Crystal record: Nb3Co2PtSi3 (P3m1)

This crystal was derived from Hf3Co2NiSi3 (P3m1; itself made from CoSi2 by substitution) by replacing Hf by Nb, then replacing Ni by Pt.

Method
r2SCAN: meta-GGA DFT (VASP), gave the structure
PBEsol: plane-wave DFT (VASP), relaxed for itself
PBEsol+SOC: plane-wave DFT (VASP), at the r2SCAN geometry

Computing times, on virtual CPUs of a shared Intel Xeon server
Method | k-points | One run
r2SCAN (VASP) | 10×10×3 | not given
r2SCAN (GPAW) | 10×10×3 | 8.4 min on 8 CPUs
PBEsol (VASP) | 10×10×3 | not given
PBEsol+SOC (VASP) | 10×10×3 | not given
MS1 (VASP) | 10×10×3 | not given
LAK (VASP) | 10×10×3 | not given
One run is the wall time to compute the 9-atom cell from scratch, at fixed geometry with those k-points, plus any analysis of its bands, orbitals and charges, which differs between methods.

r2SCAN tends to overstate a metal's moments. The density of states is a broadened average over interpolated bands, and can be 20% or more from the value at the Fermi level itself. The spins were started parallel, and another order may lie lower.

Structure
The crystal is trigonal (P3m1). Its primitive cell in POSCAR format:
Nb3Co2PtSi3
1.0
0 1.9744 -3.4198
0 1.9744 3.4198
10.5836 0 0
Si Co Pt Nb
3 2 1 3
Direct
0.6667 0.3333 0.1051
0.3333 0.6667 0.4137
0.3333 0.6667 0.9045
0.6667 0.3333 0.3323
0.3333 0.6667 0.6562
0 0 0.0095
0 0 0.7522
0 0 0.2628
0.6667 0.3333 0.5637

Properties
Property | Method and value
Formation energy (eV/atom) | r2SCAN gives −0.383, PBEsol gives −0.419
Spin moment per atom (μB) | r2SCAN gives 0.11, PBEsol gives 0.07, PBEsol+SOC gives 0.08
Volume per atom (Å³) | r2SCAN gives 15.88, PBEsol gives 15.61
Density of states at E_F (states/eV per atom) | r2SCAN gives 0.37, PBEsol gives 0.60, PBEsol+SOC gives 0.60

It has no band gap in r2SCAN, and the states at the Fermi level are mainly Nb d and Co d.

Stability
At 0 K, the machine-learned potential SevenNet-l3i5 finds a vibration that is very soft or unstable.